Orthorhombic Lu2RhCuGe4 from first principles

This crystal was modelled from La2RhCuGe4 (Amm2) by replacing La by Lu.

How was it computed?
We optimised the atoms and lattice with plane-wave PBEsol in VASP, keeping the symmetry. For comparison we relaxed it with the machine-learned potential SevenNet-0.

Computing times, on virtual CPUs of a shared Intel Xeon server
Method | k-points | One run
PBEsol (VASP) | 9×8×8 | 2.2 min on 8 CPUs
r2SCAN (VASP) | 9×8×8 | 4.1 min on 16 CPUs
SevenNet-0 | n/a | under 1 s on 1 CPU
One run is the wall time to compute the 8-atom cell from scratch, at fixed geometry with those k-points, plus any analysis of its bands, orbitals and charges, which differs between methods.

The density of states is a broadened average over interpolated bands, and can be 20% or more from the value at the Fermi level itself.

Where are the atoms?
{"space_group": "Amm2 (No. 38)", "abc_angstrom": [4.254, 3.897, 17.171], "angles": [90, 90, 90], "sites": [["Cu", "2b", 0.5, 0, 0.5563], ["Ge", "2a", 0, 0, 0.6308], ["Ge", "2a", 0, 0, 0.3524], ["Ge", "2b", 0.5, 0, 0.4237], ["Ge", "2b", 0.5, 0, 0.1421], ["Rh", "2a", 0, 0, 0.2145], ["Lu", "2a", 0, 0, 0.9984], ["Lu", "2b", 0.5, 0, 0.787]]}

What is known of its stability?
At 0 K, SevenNet-0 finds it unstable, with imaginary vibration at the zone centre (down to 56i cm⁻¹).

What does the calculation predict?
Property | PBEsol | SevenNet-0
Formation energy (eV/atom) | −0.595 | −0.588
Volume per atom (Å³) | 17.79 | 18.24
Density of states at E_F (states/eV per atom) | 0.29 | n/a

It has no band gap in PBEsol.